Relaxed structures: MgCu2SiSe4

In MgCu2SiSe4, one Cu atom in 8 was replaced by Ag, Cd or Pb. All runs used one cell of 32 atoms, in which the atoms and the lattice relaxed.

Ag substituting for Cu in MgCu2SiSe4 (Pmn21), 1 in 8, relaxed in r2SCAN:
32
Lattice="0.0046 6.8262 6.5463 -0.0093 -6.8427 6.5634 7.9781 0.0164 -6.5578" pbc="T T T"
Cu 5.969 1.207 -3.274
Mg 7.958 -2.383 -3.249
Se 5.855 -1.079 -2.402
Cu 1.975 -1.201 -0.02
Cu 5.986 -1.171 -0.014
Si 7.93 -4.645 0.08
Mg 4 2.332 0.062
Se 7.975 4.448 0.697
Se 7.819 -2.503 0.842
Se 1.836 1.092 0.845
Se 6.102 -5.785 0.881
Se 6.157 1.093 0.87
Se 3.99 -2.063 0.99
Cu 2.028 1.26 3.24
Si 3.99 -2.206 3.288
Cu 5.968 1.21 3.271
Mg 7.971 -2.381 3.422
Si 4.023 4.605 3.354
Se 4.005 -4.392 4.022
Se 2.121 -1.077 3.961
Se 3.999 2.411 4.035
Se 5.814 -1.077 4.132
Se 2.165 5.747 4.12
Se 0.01 2.048 4.315
Se 7.961 2.083 4.322
Ag 1.925 -1.228 6.532
Cu 6.002 -1.206 6.525
Si 0.006 2.23 6.615
Mg 4.012 2.378 6.625
Se 1.859 1.227 7.499
Se 4.097 -2.174 7.637
Cu 2.021 1.229 9.907

Ag substituting for Cu in MgCu2SiSe4 (Pmn21), 1 in 8, relaxed in PBEsol:
32
Lattice="0.0071 6.7569 6.4988 -0.0103 -6.779 6.5219 7.9593 0.0213 -6.5123" pbc="T T T"
Cu 5.957 1.205 -3.253
Mg 7.943 -2.363 -3.221
Se 5.847 -1.046 -2.375
Cu 1.968 -1.193 -0.02
Cu 5.966 -1.164 -0.014
Si 7.91 -4.596 0.085
Mg 3.986 2.311 0.062
Se 7.798 -2.443 0.829
Se 6.083 -5.741 0.89
Se 1.831 1.063 0.851
Se 6.137 1.067 0.876
Se 3.975 -2.009 0.97
Cu 5.952 1.208 3.248
Cu 2.024 1.253 3.218
Si 3.982 -2.181 3.272
Si 4.016 4.566 3.331
Se 3.997 -4.378 3.982
Se 2.113 -1.047 3.955
Se 3.99 2.361 3.992
Se 5.805 -1.045 4.116
Se 2.163 5.717 4.102
Se 0.011 1.992 4.266
Se 7.943 2.029 4.276
Ag 1.924 -1.247 6.491
Cu 5.998 -1.201 6.481
Si 0.008 2.196 6.57
Mg 4 2.354 6.583
Se 0.005 4.408 7.191
Se 1.857 1.178 7.454
Se 4.091 -2.121 7.566
Cu 2.018 1.226 9.834
Mg -0.001 -2.379 9.926

Ag substituting for Cu in MgCu2SiSe4 (Pmn21), 1 in 8, relaxed in HSE06:
32
Lattice="0.003 6.8839 6.5725 -0.0071 -6.895 6.584 8.0022 0.0116 -6.5808" pbc="T T T"
Mg 7.985 -2.413 -3.252
Cu 5.983 1.222 -3.286
Se 5.865 -1.106 -2.43
Cu 1.979 -1.223 -0.013
Cu 6.015 -1.19 -0.013
Si 7.96 -4.684 0.077
Mg 4.007 2.364 0.068
Se 7.993 4.45 0.716
Se 7.864 -2.548 0.841
Se 1.834 1.111 0.832
Se 6.129 -5.815 0.861
Se 6.178 1.118 0.853
Se 4.008 -2.096 1.014
Si 4.003 -2.225 3.303
Cu 5.982 1.223 3.285
Cu 2.037 1.273 3.257
Si 4.031 4.643 3.368
Se 4.015 -4.397 4.043
Se 2.136 -1.1 3.974
Se 5.83 -1.104 4.126
Se 4.012 2.463 4.061
Se 2.175 5.774 4.122
Se 0.009 2.083 4.349
Se 7.985 2.115 4.354
Ag 1.937 -1.227 6.56
Cu 6.018 -1.218 6.55
Si 0.002 2.252 6.64
Mg 4.023 2.411 6.656
Se 1.856 1.245 7.502
Se 4.099 -2.199 7.676
Cu 2.027 1.242 9.94
Mg -0.005 -2.425 10.009

Cd substituting for Cu in MgCu2SiSe4 (Pmn21), 1 in 8, relaxed in r2SCAN:
32
Lattice="-0.007 6.8356 6.553 0.0015 -6.8544 6.5725 8.0533 0.0044 -6.5662" pbc="T T T"
Mg 7.988 -2.4 -3.262
Cu 6.022 1.195 -3.28
Se 5.924 -1.093 -2.413
Se 8.049 2.063 -2.266
Cu 1.988 -1.193 -0.025
Cu 6.027 -1.178 -0.026
Si 8.027 2.247 0.044
Mg 4.059 2.25 0.034
Si 8.036 -4.698 0.074
Se 8.045 4.455 0.699
Se 6.162 -5.785 0.883
Se 7.879 -2.507 0.852
Se 1.879 1.093 0.862
Se 6.212 1.078 0.883
Se 4.018 -2.062 0.979
Si 4.053 -2.232 3.304
Cu 6.027 1.221 3.285
Cu 2.03 1.26 3.264
Si 4.028 4.607 3.381
Mg 8.026 -2.379 3.466
Se 4.053 -4.448 4.024
Se 2.097 -1.099 3.975
Se 4.029 2.379 4.033
Se 5.893 -1.073 4.135
Se 2.126 5.751 4.12
Se 8.045 2.081 4.308
Cu 6.082 -1.202 6.517
Cd 1.963 -1.205 6.597
Mg 4.095 2.398 6.609
Se 1.906 1.279 7.509
Se 4.17 -2.23 7.599
Cu 2.04 1.212 9.934

Cd substituting for Cu in MgCu2SiSe4 (Pmn21), 1 in 8, relaxed in PBEsol:
32
Lattice="-0.0066 6.7665 6.5031 0.0058 -6.7935 6.5312 8.0366 0.0062 -6.5177" pbc="T T T"
Cu 6.011 1.194 -3.257
Mg 7.966 -2.393 -3.238
Se 5.913 -1.063 -2.385
Cu 1.985 -1.188 -0.023
Cu 6.012 -1.18 -0.022
Mg 4.052 2.217 0.038
Si 8.015 2.217 0.044
Si 8.022 -4.659 0.086
Se 6.146 -5.75 0.895
Se 7.85 -2.46 0.85
Se 6.199 1.045 0.889
Se 1.878 1.062 0.868
Se 4.004 -2.006 0.966
Cu 2.03 1.247 3.241
Si 4.044 -2.21 3.293
Cu 6.016 1.223 3.26
Si 4.022 4.565 3.362
Mg 8.011 -2.36 3.467
Se 4.051 -4.434 3.987
Se 2.089 -1.077 3.951
Se 4.021 2.331 3.987
Se 5.877 -1.038 4.119
Se 2.13 5.717 4.099
Se -0.001 1.999 4.246
Cu 6.076 -1.203 6.475
Cd 1.962 -1.215 6.558
Mg 4.099 2.382 6.564
Se -0.004 4.433 7.191
Se 4.176 -2.194 7.542
Se 1.916 1.255 7.463
Cu 2.043 1.206 9.855
Se -0.002 2.009 10.781

Cd substituting for Cu in MgCu2SiSe4 (Pmn21), 1 in 8, relaxed in HSE06:
32
Lattice="-0.0078 6.8875 6.5852 -0.001 -6.895 6.5929 8.099 -0.0003 -6.5945" pbc="T T T"
Mg 8.033 -2.419 -3.269
Cu 6.058 1.211 -3.291
Se 5.947 -1.119 -2.444
Se 8.094 2.096 -2.253
Cu 1.998 -1.219 -0.02
Cu 6.071 -1.2 -0.026
Mg 4.078 2.279 0.037
Si 8.069 2.264 0.042
Si 8.084 -4.722 0.066
Se 8.082 4.452 0.713
Se 6.218 -5.807 0.861
Se 7.948 -2.548 0.858
Se 1.872 1.114 0.85
Se 6.262 1.104 0.867
Se 4.046 -2.096 0.996
Si 4.073 -2.242 3.312
Cu 6.06 1.242 3.303
Cu 2.04 1.28 3.285
Si 4.052 4.643 3.395
Mg 8.071 -2.39 3.488
Se 4.074 -4.441 4.036
Se 2.12 -1.123 3.985
Se 5.911 -1.097 4.129
Se 4.05 2.43 4.055
Se 2.156 5.772 4.123
Cu 6.1 -1.215 6.544
Cd 1.963 -1.201 6.612
Mg 4.116 2.421 6.641
Se 1.89 1.295 7.518
Se 4.16 -2.24 7.64
Cu 2.05 1.236 9.98
Se -0.008 2.115 10.94

Pb substituting for Cu in MgCu2SiSe4 (Pmn21), 1 in 8, relaxed in r2SCAN:
32
Lattice="-0.0097 6.9614 6.6744 -0.0279 -6.9254 6.6368 7.9107 -0.0066 -6.6805" pbc="T T T"
Mg 7.836 -2.568 -3.484
Cu 6.005 1.091 -3.323
Se 5.963 -1.16 -2.4
Cu 1.979 -1.239 -0.011
Cu 6.187 -1.09 -0.008
Mg 3.962 2.515 0.013
Si 7.84 -4.849 0.126
Se 7.776 4.586 0.591
Se 1.898 1.08 0.848
Se 6.012 -6.021 0.875
Se 4.071 -2.081 0.87
Se 6.081 1.201 0.917
Se 7.56 -2.826 1.133
Si 4.052 -2.281 3.172
Cu 2.047 1.238 3.269
Cu 5.924 1.286 3.336
Si 4.037 4.692 3.397
Se 2.093 -1.204 3.631
Se 4.079 -4.441 4.029
Se 5.753 -1.053 4.136
Se 3.949 2.451 4.119
Se 2.192 5.873 4.251
Se 0.068 2.072 4.456
Pb 1.266 -0.908 6.356
Cu 5.657 -1.267 6.54
Mg 4.059 2.468 6.697
Si -0.015 2.373 6.754
Se 3.713 -2.069 7.687
Se 1.864 1.577 7.808
Cu 2.043 1.296 10.231
Mg 0.032 -2.409 10.349
Se -0.019 2.144 11.158

Pb substituting for Cu in MgCu2SiSe4 (Pmn21), 1 in 8, relaxed in PBEsol:
32
Lattice="-0.0249 6.8787 6.612 -0.0333 -6.8598 6.5922 7.9037 -0.0037 -6.6391" pbc="T T T"
Mg 7.843 -2.566 -3.491
Cu 6.017 1.077 -3.317
Se 5.983 -1.139 -2.389
Cu 1.937 -1.216 -0.008
Cu 6.119 -1.106 -0.015
Mg 3.961 2.491 -0.004
Si 7.824 -4.798 0.133
Se 7.74 4.55 0.529
Se 4.022 -2.031 0.832
Se 6.006 -5.997 0.877
Se 1.899 1.06 0.858
Se 6.067 1.152 0.898
Se 7.454 -2.79 1.164
Si 4.058 -2.261 3.14
Cu 2.047 1.205 3.249
Cu 5.918 1.287 3.283
Si 4.03 4.649 3.355
Se 2.095 -1.194 3.63
Se 4.101 -4.435 3.976
Se 3.946 2.4 4.049
Se 5.747 -1.011 4.102
Se 2.204 5.848 4.226
Se 0.077 2.006 4.38
Pb 1.189 -0.917 6.327
Cu 5.616 -1.284 6.47
Mg 4.062 2.425 6.627
Si -0.018 2.318 6.682
Se 3.669 -2.024 7.604
Se 1.863 1.542 7.756
Cu 2.036 1.304 10.148
Mg 0.039 -2.375 10.336
Se -0.027 2.075 11.056

Pb substituting for Cu in MgCu2SiSe4 (Pmn21), 1 in 8, relaxed in HSE06:
32
Lattice="-0.0149 7.014 6.701 -0.0357 -6.9724 6.6575 7.9484 -0.008 -6.7119" pbc="T T T"
Mg 7.882 -2.576 -3.484
Cu 6.019 1.119 -3.345
Se 5.972 -1.181 -2.446
Cu 1.982 -1.262 0.01
Cu 6.164 -1.104 -0.029
Mg 3.978 2.555 0.022
Si 7.878 -4.873 0.109
Se 7.806 4.582 0.613
Se 6.053 -6.044 0.845
Se 1.903 1.107 0.832
Se 4.086 -2.126 0.901
Se 6.109 1.221 0.892
Se 7.608 -2.852 1.102
Si 4.061 -2.296 3.192
Cu 2.061 1.286 3.274
Cu 5.943 1.289 3.344
Si 4.041 4.732 3.42
Se 2.111 -1.204 3.637
Se 4.076 -4.439 4.05
Se 5.776 -1.089 4.131
Se 3.974 2.512 4.142
Se 2.197 5.89 4.263
Se 0.061 2.098 4.497
Pb 1.287 -0.924 6.363
Cu 5.677 -1.285 6.566
Mg 4.078 2.493 6.724
Si -0.023 2.383 6.782
Se 3.713 -2.082 7.744
Se 1.862 1.576 7.799
Cu 2.032 1.299 10.26
Mg 0.023 -2.445 10.364
Se -0.028 2.185 11.21
